Relaxed structures: In4Al3As6Sb

In In4Al3As6Sb, one In atom in 12 (site 1 of 4) was replaced by Zn, Sn or Pb. All runs used one cell of 42 atoms, in which the atoms and the lattice relaxed.

In4Al3As6Sb (Cm), relaxed in r2SCAN:
{"group": "Cm", "cell": {"a": 7.34, "b": 4.238, "c": 24.345, "beta": 95.77}, "sites": [["Al", "2a", 0.1056, 0, 0.3167], ["Al", "2a", 0.1794, 0.5, 0.0382], ["Al", "2a", 0.2531, 0, 0.7594], ["As", "2a", 0.0029, 0, 0.0086], ["As", "2a", 0.1392, 0, 0.4178], ["As", "2a", 0.2131, 0.5, 0.1392], ["As", "2a", 0.2869, 0, 0.8605], ["As", "2a", 0.3551, 0.5, 0.565], ["As", "2a", 0.4291, 0, 0.2872], ["In", "2a", 0.0346, 0.5, 0.6037], ["In", "2a", 0.3187, 0.5, 0.4563], ["In", "2a", 0.3926, 0, 0.1779], ["In", "2a", 0.4665, 0.5, 0.8992], ["Sb", "2a", 0.0733, 0.5, 0.7202]]}

In4Al3As6Sb (Cm), relaxed in PBEsol:
{"group": "Cm", "cell": {"a": 7.321, "b": 4.227, "c": 24.26, "beta": 95.78}, "sites": [["Al", "2a", 0.247, 0.5, 0.2407], ["Al", "2a", 0.3207, 0, 0.962], ["Al", "2a", 0.3944, 0.5, 0.6835], ["As", "2a", 0.0708, 0.5, 0.7127], ["As", "2a", 0.1449, 0, 0.435], ["As", "2a", 0.213, 0.5, 0.1393], ["As", "2a", 0.2869, 0, 0.8606], ["As", "2a", 0.3608, 0.5, 0.582], ["As", "2a", 0.4971, 0.5, 0.9913], ["In", "2a", 0.0335, 0, 0.1007], ["In", "2a", 0.1074, 0.5, 0.8221], ["In", "2a", 0.1813, 0, 0.5436], ["In", "2a", 0.4654, 0, 0.3964], ["Sb", "2a", 0.4268, 0, 0.2801]]}

Zn substituting for In (site 1 of 4) in In4Al3As6Sb (Cm), 1 in 12, relaxed in r2SCAN:
42
Lattice="0.0009 -7.2995 0.0004 -6.3229 3.6505 -0.0008 2.1053 -1.2155 -24.1812" pbc="T T T"
As -2.111 -1.214 -24.093
As -0.003 -4.864 -23.99
As -4.219 2.436 -23.991
Al -2.11 -3.615 -23.316
Al -4.19 -0.014 -23.317
Al -0.031 -0.014 -23.316
As -2.11 -3.646 -20.854
As -4.216 0.001 -20.854
As -0.004 0.001 -20.854
In -4.218 -2.431 -19.918
In -0.002 -2.432 -19.917
In -2.11 1.219 -19.918
As -2.108 -6.081 -17.259
As -4.217 -2.433 -17.259
As -0.001 -2.432 -17.259
Al 0 -4.865 -16.544
Al -2.11 -1.215 -16.546
Al -4.217 2.434 -16.545
As 0.001 -4.865 -14.089
As -2.11 -1.215 -14.09
As -4.217 2.433 -14.09
In -2.108 -3.649 -13.152
In -0.001 0 -13.152
In -4.216 0.001 -13.143
As -2.107 -3.65 -10.519
As -4.215 0 -10.508
As 0 0 -10.519
In -2.103 -6.081 -9.561
In -4.214 -2.437 -9.561
In -0.003 -2.431 -9.561
Sb -2.101 -6.079 -6.741
Sb -4.215 -2.439 -6.742
Sb -0.007 -2.429 -6.741
Al 0.009 -4.861 -5.707
Al -2.116 -1.211 -5.708
Al -4.216 2.424 -5.708
As 0.117 -4.799 -3.294
As -2.224 -1.149 -3.294
As -4.216 2.3 -3.295
In -2.107 -3.649 -2.46
In 0 0 -2.46
Zn -4.215 0 -2.379

Zn substituting for In (site 1 of 4) in In4Al3As6Sb (Cm), 1 in 12, relaxed in PBEsol:
42
Lattice="0.0012 -7.2804 0.0006 -6.3068 3.6413 -0.0011 2.099 -1.2119 -24.0833" pbc="T T T"
As -2.107 -1.21 -24.003
As -0.004 -4.851 -23.896
As -4.209 2.43 -23.897
Al -2.106 -3.606 -23.232
Al -4.181 -0.012 -23.232
Al -0.032 -0.013 -23.232
As -2.105 -3.636 -20.77
As -4.207 0.002 -20.77
As -0.005 0.002 -20.77
In -4.207 -2.424 -19.839
In -0.004 -2.424 -19.838
In -2.106 1.216 -19.839
As -2.103 -6.064 -17.19
As -4.207 -2.426 -17.19
As -0.002 -2.425 -17.19
Al -0.001 -4.852 -16.482
Al -2.105 -1.211 -16.485
Al -4.207 2.428 -16.484
As 0.001 -4.851 -14.028
As -2.106 -1.211 -14.03
As -4.207 2.427 -14.029
In -2.103 -3.639 -13.096
In -4.206 0.002 -13.085
In -0.002 0.001 -13.096
As -2.101 -3.64 -10.473
As -4.204 0 -10.46
As 0 0 -10.473
In -2.096 -6.064 -9.518
In -4.203 -2.431 -9.519
In -0.003 -2.425 -9.518
Sb -2.096 -6.063 -6.716
Sb -4.204 -2.432 -6.716
Sb -0.006 -2.423 -6.716
Al 0.008 -4.849 -5.682
Al -2.109 -1.209 -5.683
Al -4.205 2.419 -5.683
As 0.124 -4.782 -3.267
As -2.226 -1.142 -3.268
As -4.205 2.285 -3.268
In -2.101 -3.64 -2.459
In 0 0 -2.459
Zn -4.204 0.001 -2.372

Sn substituting for In (site 1 of 4) in In4Al3As6Sb (Cm), 1 in 12, relaxed in r2SCAN:
42
Lattice="-0.0012 -7.3567 -0.0001 -6.3693 3.6773 0.0001 2.1234 -1.2259 -24.311" pbc="T T T"
As 0.008 -4.91 -24.08
As -4.237 2.447 -24.08
As -2.113 -1.232 -24.039
Al 0.018 -7.357 -23.354
Al -2.114 -3.695 -23.354
Al -4.248 0 -23.353
As -2.121 -3.681 -20.913
As -4.243 -0.003 -20.913
As 0.004 -0.001 -20.913
In -4.244 -2.455 -19.972
In 0.003 -2.454 -19.974
In -2.12 1.224 -19.972
As -4.244 -2.453 -17.321
As 0.001 -2.453 -17.323
As -2.121 1.223 -17.321
Al -4.245 -4.906 -16.608
Al 0.001 -4.906 -16.608
Al -2.121 -1.228 -16.604
As -4.245 -4.903 -14.158
As -0.001 -4.907 -14.158
As -2.12 -1.228 -14.154
In -2.122 -3.68 -13.225
In -4.247 -0.001 -13.236
In 0.002 -0.001 -13.225
As -2.128 -3.676 -10.586
As -4.253 0.003 -10.597
As -0.004 0.002 -10.586
In -0.002 -2.451 -9.659
In -4.251 -2.446 -9.663
In -2.131 1.226 -9.663
Sb -4.251 -2.448 -6.82
Sb -0.005 -2.45 -6.815
Sb -2.129 1.227 -6.82
Al -4.251 -4.899 -5.88
Al -0.008 -4.905 -5.88
Al -2.128 -1.224 -5.874
As -4.246 -4.859 -3.418
As -0.04 -4.929 -3.419
As -2.101 -1.24 -3.41
Sn -4.259 0.006 -2.451
In -2.125 -3.676 -2.415
In -0.003 0 -2.415

Sn substituting for In (site 1 of 4) in In4Al3As6Sb (Cm), 1 in 12, relaxed in PBEsol:
42
Lattice="-0.0038 -7.3468 -0.0008 -6.3568 3.6701 0.0015 2.1233 -1.2259 -24.1675" pbc="T T T"
As 0.014 -4.908 -23.925
As -2.103 -1.235 -23.915
As -4.221 2.437 -23.923
Al 0.023 -7.35 -23.223
Al -2.105 -3.697 -23.222
Al -4.237 -0.003 -23.219
As -2.118 -3.672 -20.784
As -4.23 -0.007 -20.782
As -0.001 -0.004 -20.784
In -2.12 -6.121 -19.851
In -4.241 -2.455 -19.851
In 0.005 -2.452 -19.854
As -4.236 -2.454 -17.212
As 0.004 -2.452 -17.214
As -2.114 1.221 -17.212
Al 0.002 -4.901 -16.526
Al -2.115 -1.228 -16.526
Al -4.233 2.444 -16.525
As -4.239 -4.899 -14.072
As -0.002 -4.901 -14.073
As -2.117 -1.227 -14.073
In -2.119 -3.675 -13.157
In -4.239 -0.002 -13.161
In 0.002 -0.002 -13.157
As -2.122 -3.673 -10.524
As -4.242 -0.001 -10.528
As -0.002 0 -10.524
In -4.243 -2.448 -9.613
In -0.003 -2.448 -9.609
In -2.123 1.224 -9.613
Sb -2.122 -6.122 -6.784
Sb -4.241 -2.453 -6.783
Sb -0.006 -2.446 -6.777
Al -0.001 -4.897 -5.848
Al -2.128 -1.221 -5.841
Al -4.238 2.445 -5.847
As -4.238 -4.863 -3.382
As -0.033 -4.919 -3.383
As -2.104 -1.235 -3.374
In -2.123 -3.671 -2.385
Sn -4.252 0.005 -2.434
In -0.004 0 -2.385

Pb substituting for In (site 1 of 4) in In4Al3As6Sb (Cm), 1 in 12, spin-polarized, relaxed in r2SCAN:
42
Lattice="0.0017 -7.3591 -0.0007 -6.3756 3.681 0.0014 2.1291 -1.2292 -24.3652" pbc="T T T"
As 0.004 -4.908 -24.132
As -4.247 2.452 -24.131
As -2.122 -1.228 -23.992
Al 0.014 -7.356 -23.376
Al -2.121 -3.691 -23.375
Al -4.256 0.004 -23.375
As 0.014 -7.354 -20.932
As -2.122 -3.692 -20.931
As -4.257 0.005 -20.931
In -0.003 -2.451 -19.999
In -4.24 -2.45 -19.997
In -2.123 1.218 -19.997
As -4.244 -2.451 -17.346
As 0.001 -2.453 -17.348
As -2.124 1.222 -17.346
Al -4.246 -4.905 -16.637
Al 0.002 -4.908 -16.638
Al -2.12 -1.228 -16.629
As -4.245 -4.904 -14.188
As 0.001 -4.91 -14.188
As -2.118 -1.23 -14.181
In 0.007 -7.361 -13.254
In -2.12 -3.683 -13.254
In -4.247 -0.001 -13.271
As 0.003 -7.359 -10.618
As -2.124 -3.68 -10.617
As -4.25 0.001 -10.638
In 0.008 -2.457 -9.696
In -4.247 -2.444 -9.695
In -2.131 1.221 -9.695
Sb 0.015 -2.461 -6.863
Sb -4.248 -2.437 -6.861
Sb -2.137 1.218 -6.861
Al -4.247 -4.884 -5.919
Al -0.016 -4.918 -5.92
Al -2.104 -1.238 -5.916
As -0.104 -4.967 -3.472
As -4.249 -4.783 -3.472
As -2.018 -1.287 -3.468
Pb -4.249 0 -2.46
In 0.004 -7.359 -2.43
In -2.123 -3.682 -2.429

Pb substituting for In (site 1 of 4) in In4Al3As6Sb (Cm), 1 in 12, spin-polarized, relaxed in PBEsol:
42
Lattice="0.0029 -7.3437 -0.0012 -6.3642 3.6744 0.0025 2.1285 -1.2289 -24.2534" pbc="T T T"
As 0.008 -4.9 -24.018
As -4.236 2.446 -24.015
As -2.115 -1.226 -23.89
Al 0.023 -7.34 -23.283
Al -2.113 -3.69 -23.282
Al -4.248 0.006 -23.281
As 0.014 -7.342 -20.839
As -2.115 -3.681 -20.838
As -4.244 0.003 -20.837
In -4.231 -2.446 -19.909
In 0.002 -2.449 -19.911
In -2.116 1.216 -19.909
As -4.235 -2.447 -17.268
As 0.004 -2.45 -17.27
As -2.118 1.22 -17.268
Al -4.235 -4.896 -16.569
Al 0.006 -4.899 -16.57
Al -2.114 -1.227 -16.563
As -4.235 -4.894 -14.118
As 0.004 -4.901 -14.12
As -2.112 -1.228 -14.113
In 0.01 -7.347 -13.195
In -2.113 -3.676 -13.194
In -4.236 -0.002 -13.211
As 0.005 -7.344 -10.566
As -2.119 -3.673 -10.564
As -4.242 0.002 -10.584
In 0.009 -2.452 -9.653
In -4.238 -2.44 -9.651
In -2.126 1.219 -9.651
Sb 0.015 -2.456 -6.831
Sb -4.238 -2.434 -6.828
Sb -2.131 1.216 -6.828
Al -4.237 -4.879 -5.89
Al -0.01 -4.906 -5.891
Al -2.101 -1.234 -5.886
As -0.094 -4.952 -3.441
As -4.24 -4.783 -3.439
As -2.023 -1.279 -3.434
In 0.007 -7.344 -2.408
In -2.117 -3.674 -2.407
Pb -4.241 0.001 -2.438
